Relaxed structures: GeSiN2O

The amount of S in GeSiN2O was varied, by putting it in place of one N atom (next to 2 Ge and 1 Si) in cells of 30, 20 and 10 atoms. In each cell the atoms and the lattice relaxed.

GeSiN2O (P21), relaxed in PBE (CP2K):
{"group": "P2_1", "cell": {"a": 5.414, "b": 5.028, "c": 5.434, "beta": 116.75}, "sites": [["Ge", "2a", 0.0222, 0.2252, 0.6775], ["N", "2a", 0.0926, 0.8676, 0.6711], ["N", "2a", 0.3498, 0.3891, 0.9212], ["O", "2a", 0.2406, 0.7984, 0.2195], ["Si", "2a", 0.3337, 0.727, 0.9783]]}

S substituting for N (next to 2 Ge and 1 Si) in GeSiN2O (P21), 8.33% S, spin-polarized, relaxed in PBEsol (Quantum ESPRESSO):
30
Lattice="2.6047 -4.7683 -5.0783 5.5301 0.0116 4.9355 -3.1409 -4.6817 5.0236" pbc="T T T"
Si 3.245 -6.369 -1.571
Ge 6.412 -4.818 -1.479
Ge 0.634 -4.687 -1.396
Si 1.186 -1.653 -1.395
O 1.644 -6.156 -1.323
S 3.977 -4.424 -0.946
N 1.302 -3.191 -0.553
Ge 4.3 -4.706 1.202
Si 1.537 -3.179 1.167
O 0.064 -8.417 1.35
O 3.023 -3.594 1.749
N 5.984 -4.246 1.759
N 3.884 -6.362 1.871
N 0.387 -4.262 1.863
N 1.252 -1.632 1.891
Si 3.484 -6.308 3.566
Ge 0.692 -4.616 3.636
O 1.95 -5.825 3.894
O 5.249 -1.08 3.872
N 3.726 -7.822 4.337
N 4.547 -5.116 4.271
N -0.853 -5.23 4.379
N 1.138 -2.981 4.422
Si 4.055 -7.903 6.018
Ge -1.209 -4.791 6.119
Ge 4.324 -4.796 6.062
Si 1.502 -3.113 6.121
O 3.045 -3.608 6.378
N 0.399 -4.247 6.813
N 3.915 -6.393 6.872

S substituting for N (next to 2 Ge and 1 Si) in GeSiN2O (P21), 8.33% S, spin-polarized, relaxed in PBE (CP2K):
30
Lattice="2.6292 -4.8028 -5.1208 5.5868 0.0041 4.9861 -3.1641 -4.7192 5.0723" pbc="T T T"
Si 3.279 -6.421 -1.58
Ge 6.492 -4.873 -1.501
Ge 0.646 -4.728 -1.404
Si 1.2 -1.672 -1.409
O 1.674 -6.212 -1.316
S 4.039 -4.484 -0.937
N 1.334 -3.215 -0.553
Ge 4.336 -4.737 1.233
Si 1.551 -3.197 1.177
O 0.059 -8.47 1.383
N 6.05 -4.284 1.783
O 3.044 -3.604 1.769
N 3.918 -6.418 1.905
N 0.401 -4.293 1.874
N 1.262 -1.645 1.914
Si 3.525 -6.369 3.61
Ge 0.713 -4.664 3.666
O 1.981 -5.89 3.945
O 5.312 -1.13 3.942
N 4.59 -5.161 4.312
N 3.771 -7.882 4.396
N -0.861 -5.272 4.408
N 1.155 -3.003 4.464
Si 4.101 -7.964 6.082
Ge 4.364 -4.83 6.124
Ge -1.222 -4.821 6.165
Si 1.517 -3.133 6.173
O 3.07 -3.622 6.444
N 3.955 -6.449 6.948
N 0.415 -4.279 6.858

S substituting for N (next to 2 Ge and 1 Si) in GeSiN2O (P21), 12.5% S, spin-polarized, relaxed in PBEsol (Quantum ESPRESSO):
20
Lattice="3.1052 4.7004 -0.0072 -2.4618 4.6674 -4.9085 -2.6849 4.791 5.1338" pbc="T T T"
O -1.899 5.685 -3.519
Si 1.309 7.76 -1.429
Ge 1.387 4.637 -1.262
Si -3.942 7.803 -1.18
O -0.29 8.021 -1.196
Ge -1.315 9.481 -1.207
S -1.06 5.017 -0.784
N 1.819 6.402 -0.525
N -2.897 8.975 -0.446
N -0.659 10.973 -0.354
Si 2.151 6.3 1.159
Ge -3.226 9.354 1.319
Ge -0.749 4.779 1.374
Si -0.466 10.951 1.377
N 0.922 5.3 1.934
O -2.067 5.841 1.926
N -1.05 3.098 2.043
N -3.874 7.809 2.092
N -1.621 9.865 2.05
O 0.105 8.304 3.969

S substituting for N (next to 2 Ge and 1 Si) in GeSiN2O (P21), 12.5% S, spin-polarized, relaxed in PBE (CP2K):
20
Lattice="3.1337 4.7397 -0.0081 -2.4955 4.7146 -4.9667 -2.7088 4.8297 5.1789" pbc="T T T"
O -1.944 5.751 -3.558
Si 1.32 7.828 -1.446
Ge 1.412 4.666 -1.296
Si -3.985 7.866 -1.205
O -0.286 8.088 -1.206
Ge -1.328 9.562 -1.235
S -1.055 5.042 -0.786
N 1.833 6.472 -0.528
N -2.94 9.054 -0.478
N -0.657 11.072 -0.371
Si 2.162 6.361 1.162
Ge -3.274 9.447 1.306
Ge -0.771 4.827 1.396
Si -0.483 11.057 1.371
N 0.934 5.342 1.945
O -2.109 5.906 1.939
N -1.639 9.958 2.036
N -1.072 3.121 2.068
N -3.917 7.88 2.108
O 0.116 8.339 4.033

S substituting for N (next to 2 Ge and 1 Si) in GeSiN2O (P21), 25% S, relaxed in PBEsol (Quantum ESPRESSO):
10
Lattice="0.0537 -0.024 -5.06 2.3451 -4.9308 -0.0491 -5.8471 -0.3211 0.0591" pbc="T T T"
Si 1.447 -3.356 -3.923
O -2.836 -4.032 -3.535
Ge -3.866 -0.359 -3.497
N 0.385 -4.547 -3.246
N -4.746 -2.164 -3.106
Ge 0.691 -4.828 -1.495
Si 0.807 -1.838 -1.496
O -0.63 -1.253 -0.969
S -3.799 -0.393 -0.838
N 1.125 -3.275 -0.598

S substituting for N (next to 2 Ge and 1 Si) in GeSiN2O (P21), 25% S, relaxed in PBE (CP2K):
10
Lattice="0.0529 -0.0238 -5.129 2.4 -4.9735 -0.0484 -5.9169 -0.2919 0.0581" pbc="T T T"
Si 1.477 -3.381 -3.973
O -2.855 -3.986 -3.605
Ge -3.934 -0.311 -3.559
N 0.448 -4.602 -3.29
N -4.814 -2.171 -3.132
Ge 0.741 -4.883 -1.521
Si 0.823 -1.87 -1.515
O -0.609 -1.264 -0.964
S -3.845 -0.371 -0.865
N 1.138 -3.303 -0.592
